InGa5TeS5 (Cm)

This crystal was modelled from InGa5TeSe5 (Cm; itself made from GaSe by substitution) by replacing Se by S.

Structure relaxed by r2SCAN+D3(BJ) in the program VASP. Also run on that structure: the hybrid HSE06+D3(BJ) (VASP). Relaxed separately: rev-vdW-DF2 (VASP).

Computing times, on virtual CPUs of a shared AMD EPYC server
Method | k-points | One run
r2SCAN+D3(BJ) (VASP) | 6×6×6 | not given
r2SCAN+D3(BJ) (GPAW) | 6×6×6 | 20 min on 8 CPUs
rev-vdW-DF2 (VASP) | 6×6×6 | not given
rMS-RPBEl (VASP) | 6×6×6 | not given
HSE06+D3(BJ) (VASP) | 4×4×4 | not given
One run is the wall time to compute the 12-atom cell from scratch, at fixed geometry with those k-points, plus any analysis of its bands, orbitals and charges, which differs between methods.

Spin-orbit coupling is left out of the properties listed below, though the crystal holds Te. The formation energy's elemental references include the S8 molecule.

The crystal is monoclinic, Cm (No. 8), with a = 16.285 Å, b = 3.715 Å, c = 11.792 Å, β = 126.2°. Its sites are Ga 2a (0.9388, 0, 0.0263), 2a (0.7385, 0, 0.3204), 2a (0.6021, 0, 0.3505), 2a (0.4076, 0, 0.6437), 2a (0.0687, 0, 0.9852); S 2a (0.9944, 0, 0.2574), 2a (0.2371, 0, 0.1944), 2a (0.6331, 0, 0.5668), 2a (0.9102, 0, 0.5222), 2a (0.5703, 0, 0.8610); In 2a (0.2605, 0, 0.6705); Te 2a (0.3026, 0, 0.9355).

Band gap (eV): r2SCAN+D3(BJ) gives 1.65, HSE06+D3(BJ) gives 2.13, rev-vdW-DF2 gives 1.00
Formation energy (eV/atom): r2SCAN+D3(BJ) gives −0.707, rev-vdW-DF2 gives −0.616
Volume per atom (Å³): r2SCAN+D3(BJ) gives 23.98, rev-vdW-DF2 gives 24.27
Harmonic-mean electron mass (m_e): rev-vdW-DF2 gives 0.167
Harmonic-mean hole mass (m_e): r2SCAN+D3(BJ) gives 0.47, rev-vdW-DF2 gives 0.35

In r2SCAN+D3(BJ) the gap is nearly direct.